Computed properties of Au8Zn2Mg (C2/m)

Au8Zn2Mg was derived from Au8Zn2In (C2/m) by replacing In by Ga, then replacing Ga by Mg.

The geometry is from PBEsol (420 eV cutoff) under symmetry constraints. Values from the hybrid HSE06 and the machine-learned potential PET-MAD-S 1.6 follow a separate relaxation.

Computing times, on virtual CPUs of a shared AMD EPYC server
Method | k-points | One run
PBEsol | 7×5×7 | 93 s on 1 CPU
r2SCAN | 7×5×7 | 74 s on 1 CPU
HSE06 | 7×5×7 | 2.1 min on 12 CPUs
HISS | 7×5×7 | 2.1 min on 12 CPUs
PET-MAD-S 1.6 | n/a | under 1 s on 1 CPU
One run is the wall time to compute the 11-atom cell from scratch, at fixed geometry with those k-points, plus any analysis of its bands, orbitals and charges, which differs between methods.

HSE06 tends to make a metal's bands too wide and its moments too large, so a GGA is often nearer to measurement. The density of states is a broadened average over interpolated bands, and can be 20% or more from the value at the Fermi level itself.

Formation energy (eV/atom): PBEsol gives −0.252, HSE06 gives −0.260, PET-MAD-S 1.6 gives −0.242
Volume per atom (Å³): PBEsol gives 16.42, HSE06 gives 16.94, PET-MAD-S 1.6 gives 16.99
Bulk modulus (GPa): PBEsol gives 145, PET-MAD-S 1.6 gives 107
Density of states within 0.4 eV of E_F (states/eV per atom): PBEsol gives 0.25, HSE06 gives 0.21
Shear modulus (GPa): PBEsol gives 34, PET-MAD-S 1.6 gives 20
Debye temperature from elasticity (K): PBEsol gives 193, PET-MAD-S 1.6 gives 151

It has no band gap in PBEsol. It has none in HSE06 or HISS either.

At 0 K, PBEsol finds no imaginary vibration at the zone centre.

The crystal is monoclinic (C2/m). Its primitive cell in extended XYZ format, in Å:
11
Lattice="0 4.0186 0 -2.1004 0 6.2418 7.2301 -2.0093 -0.0893" pbc="T T T"
Zn 3.328 0 2.127
Zn 1.802 2.009 4.026
Mg 0 0 0
Au 0.506 0 2.84
Au 4.624 2.009 3.312
Au 0.645 0 5.727
Au 4.485 2.009 0.426
Au 3.439 0 4.886
Au 1.69 2.009 1.267
Au 6.049 0 1.606
Au -0.919 2.009 4.546